Computed properties of CdCuSSe (Pmm2)

This crystal was built from CdZnSSe (Pmm2; itself made from ZnS by substitution) by replacing Zn by Cu.

Structure relaxed by PBEsol in the program GPAW. Relaxed separately: the machine-learned potential MACE-MPA-0 and PBE (VASP).

Computing times, on virtual CPUs of a shared server
Method | k-points | One run
PBEsol (GPAW) | 9×9×7 | 94 s on 2 CPUs
PBE (VASP) | 9×9×7 | not given
r2SCAN (VASP) | 9×9×7 | not given
MACE-MPA-0 | n/a | under 1 s on 1 CPU
One run is the wall time to compute the 4-atom cell from scratch, at fixed geometry with those k-points, plus any analysis of its bands, orbitals and charges, which differs between methods.

The density of states is a broadened average over interpolated bands, and can be 20% or more from the value at the Fermi level itself. The formation energy's elemental references include the S8 molecule. The Fermi velocity is from interpolated bands, which at times puts it 10 to 20% too low.

The crystal is orthorhombic (Pmm2). Its primitive cell in extended XYZ format, in Å:
4
Lattice="0 0 3.9142 3.9102 0 0 0 5.747 0" pbc="T T T"
S 0 4.516 1.957
Cu 0 5.637 0
Se 1.955 1.246 0
Cd 1.955 2.969 1.957

Formation energy (eV/atom): PBEsol gives −0.314, MACE-MPA-0 gives −0.331, PBE gives −0.319
Volume per atom (Å³): PBEsol gives 21.99, MACE-MPA-0 gives 23.38, PBE gives 23.29
Bulk modulus (GPa): MACE-MPA-0 gives 54
Density of states at E_F (states/eV per atom): PBEsol gives 0.68, PBE gives 0.76
Shear modulus (GPa): MACE-MPA-0 gives 14
Debye temperature from elasticity (K): MACE-MPA-0 gives 192
Highest phonon at Γ (cm⁻¹): MACE-MPA-0 gives 258
Mean Fermi velocity (10⁵ m/s): PBEsol gives 3.3, PBE gives 3.0

It has no band gap in PBEsol, and the states at the Fermi level are mainly Cu d and Se p.

At 0 K, local-orbital PBE in the program SIESTA finds no imaginary vibration at the zone centre.